Relaxed structures: Yb4Rh7As6

One point defect at a time was put into Yb4Rh7As6: As vacancy; Yb vacancy. The perfect cell has 34 atoms. Its lattice was held, and the atoms relaxed.

Yb4Rh7As6 (Im-3m), spin-polarized, relaxed in PBEsol (our DFT code):
{"group": "Im-3m", "cell": {"a": 8.252}, "sites": [["As", "12e", 0, 0, 0.3186], ["Rh", "2a", 0, 0, 0], ["Rh", "12d", 0, 0.25, 0.5], ["Yb", "8c", 0.25, 0.25, 0.25]]}

Yb4Rh7As6 (Im-3m), spin-polarized, relaxed in r2SCAN (VASP) (doubtful):
{"group": "Im-3m", "cell": {"a": 8.258}, "sites": [["As", "12e", 0, 0, 0.3201], ["Rh", "2a", 0, 0, 0], ["Rh", "12d", 0, 0.25, 0.5], ["Yb", "8c", 0.25, 0.25, 0.25]]}

A neutral As vacancy in Yb4Rh7As6 (Im-3m), 34-atom cell, spin-polarized, relaxed in PBEsol (our DFT code):
{"group": "P4mm", "cell": {"a": 8.252, "c": 8.252}, "sites": [["As", "1a", 0, 0, 0.3444], ["As", "1b", 0.5, 0.5, 0.1762], ["As", "1b", 0.5, 0.5, 0.8142], ["As", "4e", 0, 0.3158, 0.0009], ["As", "4f", 0.1829, 0.5, 0.5006], ["Rh", "1a", 0, 0, 0.0413], ["Rh", "1b", 0.5, 0.5, 0.4987], ["Rh", "2c", 0, 0.5, 0.2454], ["Rh", "2c", 0, 0.5, 0.7509], ["Rh", "4e", 0, 0.2522, 0.4958], ["Rh", "4f", 0.2493, 0.5, 0.9948], ["Yb", "4d", 0.2384, 0.2384, 0.7461], ["Yb", "4d", 0.2512, 0.2512, 0.2495]]}

A neutral As vacancy in Yb4Rh7As6 (Im-3m), 34-atom cell, spin-polarized, relaxed in r2SCAN (VASP):
{"group": "P4mm", "cell": {"a": 8.258, "c": 8.258}, "sites": [["As", "1a", 0, 0, 0.345], ["As", "1b", 0.5, 0.5, 0.1751], ["As", "1b", 0.5, 0.5, 0.8154], ["As", "4e", 0, 0.3177, 0.0017], ["As", "4f", 0.1814, 0.5, 0.5007], ["Rh", "1a", 0, 0, 0.0398], ["Rh", "1b", 0.5, 0.5, 0.5011], ["Rh", "2c", 0, 0.5, 0.246], ["Rh", "2c", 0, 0.5, 0.751], ["Rh", "4e", 0, 0.2513, 0.4947], ["Rh", "4f", 0.2489, 0.5, 0.9951], ["Yb", "4d", 0.2394, 0.2394, 0.7442], ["Yb", "4d", 0.2506, 0.2506, 0.2506]]}

A neutral Yb vacancy in Yb4Rh7As6 (Im-3m), 34-atom cell, spin-polarized, relaxed in PBEsol (our DFT code):
{"group": "R-3m", "cell": {"a": 11.671, "c": 14.294}, "sites": [["As", "18h", 0.1023, 0.2047, 0.6403], ["As", "18h", 0.1072, 0.2143, 0.1421], ["Rh", "6c", 0, 0, 0.2477], ["Rh", "18f", 0, 0.2518, 0], ["Rh", "18g", 0, 0.2468, 0.5], ["Yb", "3a", 0, 0, 0], ["Yb", "9d", 0, 0.5, 0.5], ["Yb", "9e", 0, 0.5, 0]]}

A neutral Yb vacancy in Yb4Rh7As6 (Im-3m), 34-atom cell, spin-polarized, relaxed in r2SCAN (VASP) (doubtful):
{"group": "R-3m", "cell": {"a": 11.678, "c": 14.303}, "sites": [["As", "18h", 0.1031, 0.2062, 0.6397], ["As", "18h", 0.1075, 0.2151, 0.142], ["Rh", "6c", 0, 0, 0.2487], ["Rh", "18f", 0, 0.2518, 0], ["Rh", "18g", 0, 0.2478, 0.5], ["Yb", "3a", 0, 0, 0], ["Yb", "9d", 0, 0.5, 0.5], ["Yb", "9e", 0, 0.5, 0]]}
